Crystal record: Ti5GeSb2 (I4/mcm)

The starting structure is a calculated one from the Materials Cloud three-dimensional crystals database, as copied in the data set Massive Atomic Diversity.

The geometry is from r2SCAN (our DFT code, 500 eV cutoff) under symmetry constraints. Single-point runs followed with the hybrid HSE06 (our DFT code). Values from PBEsol (our DFT code) and the machine-learned potential PET-OMat-S follow a separate relaxation.

Computing times, on virtual CPUs of a shared Intel Xeon server
Method | k-points | One run
r2SCAN (our DFT code) | 6×6×6 | 2.5 min on 2 CPUs
r2SCAN (VASP) | 6×6×6 | not given
PBEsol (our DFT code) | 6×6×6 | 2.2 min on 4 CPUs
r2SCAN+D3(BJ)-ATM (our DFT code) | 6×6×6 | 11 min on 4 CPUs
HSE06 (our DFT code) | 6×6×6 | 7.3 min on 16 CPUs
PET-OMat-S | n/a | under 1 s on 1 CPU
One run is the wall time to compute the 16-atom cell from scratch, at fixed geometry with those k-points, plus any analysis of its bands, orbitals and charges, which differs between methods.

HSE06 tends to make a metal's bands too wide and its moments too large, so a GGA is often nearer to measurement. The density of states is a broadened average over interpolated bands, and can be 20% or more from the value at the Fermi level itself.

data_Ti5GeSb2
_symmetry_space_group_name_H-M 'I4/mcm'
_symmetry_Int_Tables_number 140
_cell_length_a 10.415
_cell_length_b 10.415
_cell_length_c 5.175
_cell_angle_alpha 90
_cell_angle_beta 90
_cell_angle_gamma 90
loop_
_atom_site_label
_atom_site_fract_x
_atom_site_fract_y
_atom_site_fract_z
Ti1 0 0.5 0.25
Ti2 0.0737 0.2139 0
Ge1 0 0 0.25
Sb1 0.3361 0.1639 0

Property | r2SCAN | HSE06 | PBEsol | PET-OMat-S
Formation energy (eV/atom) | −0.668 | n/a | −0.674 | −0.596
Volume per atom (Å³) | 17.54 | n/a | 17.09 | 17.73
Bulk modulus (GPa) | n/a | n/a | 133 | 115
Density of states within 0.4 eV of E_F (states/eV per atom) | 0.80 | 0.57 | 0.88 | n/a
Shear modulus (GPa) | n/a | n/a | 68 | 57
Debye temperature from elasticity (K) | n/a | n/a | 410 | 377
Highest phonon at Γ (cm⁻¹) | n/a | n/a | 331 | 316

It has no band gap in r2SCAN, and the states at the Fermi level are mainly Ti d. It has none in HSE06 either.

At 0 K, PBEsol finds no imaginary vibration at the zone centre.